Relaxed structures: Cd2Zn4S3Se3

Biaxial strain was applied to Cd2Zn4S3Se3 in the (10-10) plane. Positive strain is tensile. Indices refer to the conventional cell of the ordered crystal (P3m1). The atoms and the rest of the lattice relaxed, so that the only stress is the imposed one.

Cd2Zn4S3Se3 (P3m1), relaxed in LDA (VASP):
{"group": "P3m1", "cell": {"a": 3.924, "c": 19.656}, "sites": [["Cd", "1b", "1/3", "2/3", 0.1779], ["Cd", "1b", "1/3", "2/3", 0.8359], ["S", "1a", 0, 0, 0.6206], ["S", "1b", "1/3", "2/3", 0.3042], ["S", "1b", "1/3", "2/3", 0.9622], ["Se", "1a", 0, 0, 0.1187], ["Se", "1c", "2/3", "1/3", 0.4611], ["Se", "1c", "2/3", "1/3", 0.7769], ["Zn", "1a", 0, 0, 0.5037], ["Zn", "1a", 0, 0, 0.9961], ["Zn", "1c", "2/3", "1/3", 0.3382], ["Zn", "1c", "2/3", "1/3", 0.6545]]}

Cd2Zn4S3Se3 (P3m1), -0.5% biaxial strain in the (10-10) plane, relaxed in HSE06 (our DFT code):
{"group": "Cm", "cell": {"a": 6.99, "b": 3.997, "c": 19.922, "beta": 90.01}, "sites": [["Cd", "2a", 0.3339, 0, 0.1649], ["Cd", "2a", 0.335, 0, 0.8234], ["S", "2a", 0.3338, 0, 0.0381], ["S", "2a", 0.3345, 0, 0.6966], ["S", "2a", 0.497, 0.5, 0.379], ["Se", "2a", 0.0033, 0, 0.8804], ["Se", "2a", 0.1656, 0.5, 0.2218], ["Se", "2a", 0.166, 0.5, 0.5387], ["Zn", "2a", 0.0013, 0, 0.0036], ["Zn", "2a", 0.1645, 0.5, 0.3449], ["Zn", "2a", 0.167, 0.5, 0.6621], ["Zn", "2a", 0.4981, 0.5, 0.4966]]}

Cd2Zn4S3Se3 (P3m1), -0.5% biaxial strain in the (10-10) plane, relaxed in PBEsol (our DFT code):
{"group": "Cm", "cell": {"a": 6.899, "b": 3.944, "c": 19.728, "beta": 90.01}, "sites": [["Cd", "2a", 0.3341, 0, 0.1643], ["Cd", "2a", 0.3347, 0, 0.8225], ["S", "2a", 0.3333, 0, 0.0378], ["S", "2a", 0.3347, 0, 0.6959], ["S", "2a", 0.4971, 0.5, 0.3791], ["Se", "2a", 0.0032, 0, 0.8809], ["Se", "2a", 0.1657, 0.5, 0.2227], ["Se", "2a", 0.1662, 0.5, 0.5388], ["Zn", "2a", 0.0008, 0, 0.004], ["Zn", "2a", 0.1647, 0.5, 0.3455], ["Zn", "2a", 0.1671, 0.5, 0.6621], ["Zn", "2a", 0.4983, 0.5, 0.4965]]}

Cd2Zn4S3Se3 (P3m1), -0.5% biaxial strain in the (10-10) plane, relaxed in r2SCAN (our DFT code):
{"group": "Cm", "cell": {"a": 6.946, "b": 3.972, "c": 19.877, "beta": 90.01}, "sites": [["Cd", "2a", 0.334, 0, 0.1646], ["Cd", "2a", 0.3351, 0, 0.8226], ["S", "2a", 0.3337, 0, 0.0378], ["S", "2a", 0.3346, 0, 0.6958], ["S", "2a", 0.4968, 0.5, 0.3794], ["Se", "2a", 0.0035, 0, 0.8809], ["Se", "2a", 0.1657, 0.5, 0.223], ["Se", "2a", 0.166, 0.5, 0.5386], ["Zn", "2a", 0.0012, 0, 0.0036], ["Zn", "2a", 0.1644, 0.5, 0.3455], ["Zn", "2a", 0.167, 0.5, 0.6615], ["Zn", "2a", 0.498, 0.5, 0.4965]]}

Cd2Zn4S3Se3 (P3m1), -0.5% biaxial strain in the (10-10) plane, relaxed in LDA (VASP):
{"group": "Cm", "cell": {"a": 6.83, "b": 3.905, "c": 19.558, "beta": 90.01}, "sites": [["Cd", "2a", 0.3338, 0, 0.1642], ["Cd", "2a", 0.3351, 0, 0.8221], ["S", "2a", 0.3331, 0, 0.0376], ["S", "2a", 0.335, 0, 0.6956], ["S", "2a", 0.4967, 0.5, 0.3792], ["Se", "2a", 0.0035, 0, 0.8812], ["Se", "2a", 0.1654, 0.5, 0.2231], ["Se", "2a", 0.1665, 0.5, 0.5388], ["Zn", "2a", 0.0006, 0, 0.0041], ["Zn", "2a", 0.1644, 0.5, 0.3457], ["Zn", "2a", 0.1674, 0.5, 0.662], ["Zn", "2a", 0.4985, 0.5, 0.4965]]}

Cd2Zn4S3Se3 (P3m1), +0.5% biaxial strain in the (10-10) plane, relaxed in HSE06 (our DFT code):
{"group": "Cm", "cell": {"a": 6.927, "b": 4.037, "c": 20.122, "beta": 90.01}, "sites": [["Cd", "2a", 0.3317, 0, 0.1767], ["Cd", "2a", 0.3328, 0, 0.8353], ["S", "2a", 0.0031, 0, 0.6207], ["S", "2a", 0.3321, 0, 0.303], ["S", "2a", 0.3328, 0, 0.9615], ["Se", "2a", 0.1674, 0.5, 0.4611], ["Se", "2a", 0.1678, 0.5, 0.778], ["Se", "2a", 0.4966, 0.5, 0.1195], ["Zn", "2a", 0.0019, 0, 0.5037], ["Zn", "2a", 0.1663, 0.5, 0.3382], ["Zn", "2a", 0.1689, 0.5, 0.6555], ["Zn", "2a", 0.4987, 0.5, 0.9967]]}

Cd2Zn4S3Se3 (P3m1), +0.5% biaxial strain in the (10-10) plane, relaxed in PBEsol (our DFT code):
{"group": "Cm", "cell": {"a": 6.834, "b": 3.984, "c": 19.927, "beta": 90.01}, "sites": [["Cd", "2a", 0.332, 0, 0.1777], ["Cd", "2a", 0.3326, 0, 0.8359], ["S", "2a", 0.0029, 0, 0.6205], ["S", "2a", 0.332, 0, 0.3036], ["S", "2a", 0.3333, 0, 0.9618], ["Se", "2a", 0.1671, 0.5, 0.461], ["Se", "2a", 0.1677, 0.5, 0.7772], ["Se", "2a", 0.4969, 0.5, 0.1189], ["Zn", "2a", 0.0017, 0, 0.5038], ["Zn", "2a", 0.1663, 0.5, 0.3383], ["Zn", "2a", 0.1686, 0.5, 0.6549], ["Zn", "2a", 0.4991, 0.5, 0.9964]]}

Cd2Zn4S3Se3 (P3m1), +0.5% biaxial strain in the (10-10) plane, relaxed in r2SCAN (our DFT code):
{"group": "Cm", "cell": {"a": 6.882, "b": 4.012, "c": 20.077, "beta": 90.01}, "sites": [["Cd", "2a", 0.1673, 0.5, 0.1645], ["Cd", "2a", 0.1684, 0.5, 0.8224], ["S", "2a", 0.1671, 0.5, 0.0382], ["S", "2a", 0.1679, 0.5, 0.6962], ["S", "2a", 0.4968, 0.5, 0.3798], ["Se", "2a", 0.0035, 0, 0.8811], ["Se", "2a", 0.3323, 0, 0.2231], ["Se", "2a", 0.3326, 0, 0.5388], ["Zn", "2a", 0.0012, 0, 0.0033], ["Zn", "2a", 0.331, 0, 0.3451], ["Zn", "2a", 0.3337, 0, 0.6612], ["Zn", "2a", 0.498, 0.5, 0.4963]]}

Cd2Zn4S3Se3 (P3m1), +0.5% biaxial strain in the (10-10) plane, relaxed in LDA (VASP):
{"group": "Cm", "cell": {"a": 6.765, "b": 3.944, "c": 19.754, "beta": 90.02}, "sites": [["Cd", "2a", 0.3319, 0, 0.178], ["Cd", "2a", 0.3328, 0, 0.836], ["S", "2a", 0.0033, 0, 0.6205], ["S", "2a", 0.3316, 0, 0.3039], ["S", "2a", 0.3335, 0, 0.962], ["Se", "2a", 0.1668, 0.5, 0.461], ["Se", "2a", 0.1679, 0.5, 0.7768], ["Se", "2a", 0.4967, 0.5, 0.1186], ["Zn", "2a", 0.0014, 0, 0.5038], ["Zn", "2a", 0.1659, 0.5, 0.3384], ["Zn", "2a", 0.169, 0.5, 0.6547], ["Zn", "2a", 0.4992, 0.5, 0.9962]]}

Cd2Zn4S3Se3 (P3m1), +1% biaxial strain in the (10-10) plane, relaxed in HSE06 (our DFT code):
{"group": "Cm", "cell": {"a": 6.897, "b": 4.058, "c": 20.222, "beta": 90.02}, "sites": [["Cd", "2a", 0.1678, 0.5, 0.1646], ["Cd", "2a", 0.1699, 0.5, 0.8232], ["S", "2a", 0.1678, 0.5, 0.0386], ["S", "2a", 0.169, 0.5, 0.6972], ["S", "2a", 0.494, 0.5, 0.3794], ["Se", "2a", 0.0066, 0, 0.8806], ["Se", "2a", 0.3311, 0, 0.222], ["Se", "2a", 0.332, 0, 0.539], ["Zn", "2a", 0.0026, 0, 0.0031], ["Zn", "2a", 0.3289, 0, 0.3444], ["Zn", "2a", 0.334, 0, 0.6616], ["Zn", "2a", 0.4962, 0.5, 0.4962]]}

Cd2Zn4S3Se3 (P3m1), +1% biaxial strain in the (10-10) plane, relaxed in PBEsol (our DFT code):
{"group": "Cm", "cell": {"a": 6.802, "b": 4.004, "c": 20.026, "beta": 90.03}, "sites": [["Cd", "2a", 0.1678, 0.5, 0.1641], ["Cd", "2a", 0.1704, 0.5, 0.8223], ["S", "2a", 0.1674, 0.5, 0.0383], ["S", "2a", 0.1694, 0.5, 0.6966], ["S", "2a", 0.4935, 0.5, 0.3796], ["Se", "2a", 0.0073, 0, 0.8812], ["Se", "2a", 0.3309, 0, 0.2229], ["Se", "2a", 0.332, 0, 0.5391], ["Zn", "2a", 0.0025, 0, 0.0034], ["Zn", "2a", 0.3287, 0, 0.3449], ["Zn", "2a", 0.3341, 0, 0.6615], ["Zn", "2a", 0.496, 0.5, 0.4961]]}

Cd2Zn4S3Se3 (P3m1), +1% biaxial strain in the (10-10) plane, relaxed in r2SCAN (our DFT code):
{"group": "Cm", "cell": {"a": 6.851, "b": 4.032, "c": 20.177, "beta": 90.03}, "sites": [["Cd", "2a", 0.3298, 0, 0.1776], ["Cd", "2a", 0.3321, 0, 0.8356], ["S", "2a", 0.0064, 0, 0.6201], ["S", "2a", 0.3308, 0, 0.3036], ["S", "2a", 0.3323, 0, 0.9616], ["Se", "2a", 0.1681, 0.5, 0.4611], ["Se", "2a", 0.1689, 0.5, 0.7768], ["Se", "2a", 0.4929, 0.5, 0.1188], ["Zn", "2a", 0.004, 0, 0.5039], ["Zn", "2a", 0.1659, 0.5, 0.339], ["Zn", "2a", 0.1714, 0.5, 0.6551], ["Zn", "2a", 0.4974, 0.5, 0.9969]]}

Cd2Zn4S3Se3 (P3m1), +1% biaxial strain in the (10-10) plane, relaxed in LDA (VASP):
{"group": "Cm", "cell": {"a": 6.733, "b": 3.964, "c": 19.853, "beta": 90.04}, "sites": [["Cd", "2a", 0.3301, 0, 0.1781], ["Cd", "2a", 0.3325, 0, 0.8361], ["S", "2a", 0.0065, 0, 0.6203], ["S", "2a", 0.3297, 0, 0.3037], ["S", "2a", 0.3338, 0, 0.9618], ["Se", "2a", 0.1671, 0.5, 0.4609], ["Se", "2a", 0.1693, 0.5, 0.7767], ["Se", "2a", 0.4931, 0.5, 0.1186], ["Zn", "2a", 0.003, 0, 0.5039], ["Zn", "2a", 0.1649, 0.5, 0.3386], ["Zn", "2a", 0.1714, 0.5, 0.6549], ["Zn", "2a", 0.4987, 0.5, 0.9964]]}

Cd2Zn4S3Se3 (P3m1), +1% biaxial strain in the (10-10) plane, other dimensions held, relaxed in HSE06 (our DFT code):
{"group": "Cm", "cell": {"a": 6.958, "b": 4.058, "c": 20.222, "beta": 90.0}, "sites": [["Cd", "2a", 0.1673, 0.5, 0.8351], ["Cd", "2a", 0.1684, 0.5, 0.1765], ["S", "2a", 0.1673, 0.5, 0.9614], ["S", "2a", 0.1678, 0.5, 0.3028], ["S", "2a", 0.4969, 0.5, 0.6207], ["Se", "2a", 0.0034, 0, 0.1196], ["Se", "2a", 0.3322, 0, 0.7782], ["Se", "2a", 0.3326, 0, 0.4611], ["Zn", "2a", 0.0013, 0, 0.9968], ["Zn", "2a", 0.331, 0, 0.6556], ["Zn", "2a", 0.3337, 0, 0.3383], ["Zn", "2a", 0.4981, 0.5, 0.5037]]}

Cd2Zn4S3Se3 (P3m1), +1% biaxial strain in the (10-10) plane, other dimensions held, relaxed in PBEsol (our DFT code):
{"group": "Cm", "cell": {"a": 6.866, "b": 4.004, "c": 20.026, "beta": 90.0}, "sites": [["Cd", "2a", 0.1674, 0.5, 0.8357], ["Cd", "2a", 0.1681, 0.5, 0.1774], ["S", "2a", 0.1668, 0.5, 0.9617], ["S", "2a", 0.168, 0.5, 0.3034], ["S", "2a", 0.4971, 0.5, 0.6205], ["Se", "2a", 0.0032, 0, 0.119], ["Se", "2a", 0.3322, 0, 0.7773], ["Se", "2a", 0.3329, 0, 0.461], ["Zn", "2a", 0.0009, 0, 0.9965], ["Zn", "2a", 0.3314, 0, 0.6551], ["Zn", "2a", 0.3338, 0, 0.3384], ["Zn", "2a", 0.4983, 0.5, 0.5038]]}

Cd2Zn4S3Se3 (P3m1), +1% biaxial strain in the (10-10) plane, other dimensions held, relaxed in r2SCAN (our DFT code):
{"group": "Cm", "cell": {"a": 6.914, "b": 4.032, "c": 20.177, "beta": 90.0}, "sites": [["Cd", "2a", 0.1674, 0.5, 0.8354], ["Cd", "2a", 0.1684, 0.5, 0.1773], ["S", "2a", 0.1672, 0.5, 0.9617], ["S", "2a", 0.1679, 0.5, 0.3037], ["S", "2a", 0.4968, 0.5, 0.6202], ["Se", "2a", 0.0035, 0, 0.119], ["Se", "2a", 0.3322, 0, 0.777], ["Se", "2a", 0.3326, 0, 0.4612], ["Zn", "2a", 0.0013, 0, 0.9968], ["Zn", "2a", 0.331, 0, 0.6551], ["Zn", "2a", 0.3337, 0, 0.3389], ["Zn", "2a", 0.498, 0.5, 0.5038]]}

Cd2Zn4S3Se3 (P3m1), +1% biaxial strain in the (10-10) plane, other dimensions held, relaxed in LDA (VASP):
{"group": "Cm", "cell": {"a": 6.797, "b": 3.964, "c": 19.853, "beta": 90.0}, "sites": [["Cd", "2a", 0.167, 0.5, 0.8359], ["Cd", "2a", 0.1681, 0.5, 0.1778], ["S", "2a", 0.1662, 0.5, 0.9618], ["S", "2a", 0.1687, 0.5, 0.3037], ["S", "2a", 0.4969, 0.5, 0.6205], ["Se", "2a", 0.0032, 0, 0.1188], ["Se", "2a", 0.3319, 0, 0.777], ["Se", "2a", 0.3333, 0, 0.461], ["Zn", "2a", 0.0004, 0, 0.9964], ["Zn", "2a", 0.3312, 0, 0.6549], ["Zn", "2a", 0.3346, 0, 0.3384], ["Zn", "2a", 0.4987, 0.5, 0.5038]]}
